Relaxed structures: TiSnS2Se2

In a sheet of TiSnS2Se2, a fraction x of the Se atoms was replaced by Te. Every composition used one cell of 12 atoms with 4 of these sites, and the atoms and the in-plane lattice relaxed.

A sheet of TiSnS2Se2, relaxed in PBE:
12
Lattice="0 -7.1791 0 6.5148 3.5895 0 0 0 16.0173" pbc="T T F"
Se 5.153 -1.795 6.497
Se 5.153 1.795 6.497
Se 2.35 -3.59 6.558
Se 2.35 0 6.558
Sn 0.063 -3.59 7.931
Sn 0.063 0 7.931
Ti 3.259 -1.795 8.337
Ti 3.259 1.795 8.337
S 1.142 -5.384 9.48
S 4.32 -3.59 9.514
S 1.142 -1.795 9.48
S 4.32 0 9.514

A sheet of Ti2Sn2S4TeSe3, relaxed in PBE:
12
Lattice="0 -7.2244 0 6.5858 3.6122 0 0 0 16.0775" pbc="T T F"
Te 5.133 1.806 6.29
Se 5.205 -1.806 6.545
Se 2.381 -3.616 6.64
Se 2.381 0.004 6.64
Sn 0.071 -3.621 8.021
Sn 0.071 0.008 8.021
Ti 3.235 -5.418 8.416
Ti 3.311 -1.806 8.384
S 4.394 -3.632 9.531
S 1.211 -1.806 9.534
S 4.394 0.02 9.531
S 1.142 -5.418 9.567

A sheet of TiSnS2TeSe, relaxed in PBE:
12
Lattice="-0.0933 -7.3466 0 6.652 3.7575 0 0 0 16.1128" pbc="T T F"
Te 5.024 -1.762 6.29
Te 2.481 0.048 6.402
Se 5.234 1.955 6.597
Se 2.323 -3.635 6.695
Sn -0.019 -3.684 8.028
Sn 0.03 -0.028 8.143
Ti 3.303 -5.412 8.437
Ti 3.231 -1.854 8.485
S 1.197 -5.501 9.524
S 4.377 0.019 9.524
S 4.369 -3.594 9.627
S 1.149 -1.843 9.586

A sheet of Ti2Sn2S4Te3Se, relaxed in PBE:
12
Lattice="0 -7.2591 0 6.7766 3.6295 0 0 0 16.1482" pbc="T T F"
Te 5.189 -1.923 6.317
Te 5.189 1.923 6.317
Te 2.506 0 6.452
Se 2.43 -3.63 6.724
Sn 0.07 -3.63 8.087
Sn 0.128 0 8.291
Ti 3.371 -5.384 8.491
Ti 3.371 -1.875 8.491
S 4.499 0 9.49
S 1.298 -5.405 9.645
S 4.536 -3.63 9.606
S 1.298 -1.854 9.645

A sheet of TiSnS2Te2, relaxed in PBE:
12
Lattice="0 -7.3296 0 6.8468 3.6648 0 0 0 16.1835" pbc="T T F"
Te 5.215 -1.832 6.358
Te 5.215 1.832 6.358
Te 2.494 -3.665 6.51
Te 2.494 0 6.51
Sn 0.07 -3.665 8.232
Sn 0.07 0 8.232
Ti 3.435 -1.832 8.552
Ti 3.435 1.832 8.552
S 1.344 -5.497 9.643
S 4.559 -3.665 9.593
S 1.344 -1.832 9.643
S 4.559 0 9.593
